Relaxed structures: In3Ga5As8

The Ga and In atoms of In3Ga5As8 were arranged in different patterns on the sites that they share. All patterns used one cell of 16 atoms with 8 of these sites, and the atoms and the lattice relaxed.

In3Ga5As8 (R3m), R3m order with 38% unlike pairs, relaxed in r2SCAN (VASP):
{"group": "R3m", "cell": {"a": 4.125, "c": 81.106}, "sites": [["As", "3a", 0, 0, 0.0302], ["As", "3a", 0, 0, 0.1545], ["As", "3a", 0, 0, 0.279], ["As", "3a", 0, 0, 0.4083], ["As", "3a", 0, 0, 0.5327], ["As", "3a", 0, 0, 0.6572], ["As", "3a", 0, 0, 0.7815], ["As", "3a", 0, 0, 0.906], ["Ga", "3a", 0, 0, 0.0001], ["Ga", "3a", 0, 0, 0.1244], ["Ga", "3a", 0, 0, 0.2488], ["Ga", "3a", 0, 0, 0.7512], ["Ga", "3a", 0, 0, 0.8756], ["In", "3a", 0, 0, 0.3758], ["In", "3a", 0, 0, 0.5001], ["In", "3a", 0, 0, 0.6246]]}

In3Ga5As8 (R3m), R3m order with 38% unlike pairs, relaxed in PBEsol (VASP):
{"group": "R3m", "cell": {"a": 4.117, "c": 80.928}, "sites": [["As", "3a", 0, 0, 0.0302], ["As", "3a", 0, 0, 0.1546], ["As", "3a", 0, 0, 0.279], ["As", "3a", 0, 0, 0.4083], ["As", "3a", 0, 0, 0.5327], ["As", "3a", 0, 0, 0.6571], ["As", "3a", 0, 0, 0.7816], ["As", "3a", 0, 0, 0.906], ["Ga", "3a", 0, 0, 0.1244], ["Ga", "3a", 0, 0, 0.2488], ["Ga", "3a", 0, 0, 0.7512], ["Ga", "3a", 0, 0, 0.8756], ["Ga", "3a", 0, 0, 0], ["In", "3a", 0, 0, 0.3758], ["In", "3a", 0, 0, 0.5002], ["In", "3a", 0, 0, 0.6246]]}

In3Ga5As8 (R3m), R3m order with 25% unlike pairs, relaxed in r2SCAN (VASP):
{"group": "R3m", "cell": {"a": 4.124, "c": 81.111}, "sites": [["As", "3a", 0, 0, 0.0333], ["As", "3a", 0, 0, 0.1527], ["As", "3a", 0, 0, 0.2819], ["As", "3a", 0, 0, 0.4065], ["As", "3a", 0, 0, 0.5309], ["As", "3a", 0, 0, 0.6601], ["As", "3a", 0, 0, 0.7797], ["As", "3a", 0, 0, 0.904], ["Ga", "3a", 0, 0, 0.003], ["Ga", "3a", 0, 0, 0.1226], ["Ga", "3a", 0, 0, 0.3762], ["Ga", "3a", 0, 0, 0.7494], ["Ga", "3a", 0, 0, 0.8738], ["In", "3a", 0, 0, 0.2495], ["In", "3a", 0, 0, 0.4983], ["In", "3a", 0, 0, 0.6275]]}

In3Ga5As8 (R3m), R3m order with 25% unlike pairs, relaxed in PBEsol (VASP):
{"group": "R3m", "cell": {"a": 4.117, "c": 80.965}, "sites": [["As", "3a", 0, 0, 0.096], ["As", "3a", 0, 0, 0.2203], ["As", "3a", 0, 0, 0.3399], ["As", "3a", 0, 0, 0.4691], ["As", "3a", 0, 0, 0.5935], ["As", "3a", 0, 0, 0.7181], ["As", "3a", 0, 0, 0.8472], ["As", "3a", 0, 0, 0.9667], ["Ga", "3a", 0, 0, 0.1263], ["Ga", "3a", 0, 0, 0.2506], ["Ga", "3a", 0, 0, 0.6238], ["Ga", "3a", 0, 0, 0.8774], ["Ga", "3a", 0, 0, 0.9971], ["In", "3a", 0, 0, 0.3724], ["In", "3a", 0, 0, 0.5016], ["In", "3a", 0, 0, 0.7504]]}

In3Ga5As8 (R3m), R3m order with 12% unlike pairs, relaxed in r2SCAN (VASP):
{"group": "R3m", "cell": {"a": 4.124, "c": 81.119}, "sites": [["As", "3a", 0, 0, 0.0955], ["As", "3a", 0, 0, 0.2197], ["As", "3a", 0, 0, 0.3393], ["As", "3a", 0, 0, 0.4734], ["As", "3a", 0, 0, 0.5929], ["As", "3a", 0, 0, 0.7175], ["As", "3a", 0, 0, 0.8465], ["As", "3a", 0, 0, 0.9661], ["Ga", "3a", 0, 0, 0.25], ["Ga", "3a", 0, 0, 0.5036], ["Ga", "3a", 0, 0, 0.6232], ["Ga", "3a", 0, 0, 0.8768], ["Ga", "3a", 0, 0, 0.9964], ["In", "3a", 0, 0, 0.1279], ["In", "3a", 0, 0, 0.3719], ["In", "3a", 0, 0, 0.7499]]}

In3Ga5As8 (R3m), R3m order with 12% unlike pairs, relaxed in PBEsol (VASP):
{"group": "R3m", "cell": {"a": 4.116, "c": 80.976}, "sites": [["As", "3a", 0, 0, 0.0339], ["As", "3a", 0, 0, 0.1535], ["As", "3a", 0, 0, 0.2825], ["As", "3a", 0, 0, 0.4071], ["As", "3a", 0, 0, 0.5266], ["As", "3a", 0, 0, 0.6607], ["As", "3a", 0, 0, 0.7803], ["As", "3a", 0, 0, 0.9045], ["Ga", "3a", 0, 0, 0.0036], ["Ga", "3a", 0, 0, 0.1232], ["Ga", "3a", 0, 0, 0.3768], ["Ga", "3a", 0, 0, 0.4964], ["Ga", "3a", 0, 0, 0.75], ["In", "3a", 0, 0, 0.2502], ["In", "3a", 0, 0, 0.6282], ["In", "3a", 0, 0, 0.8722]]}
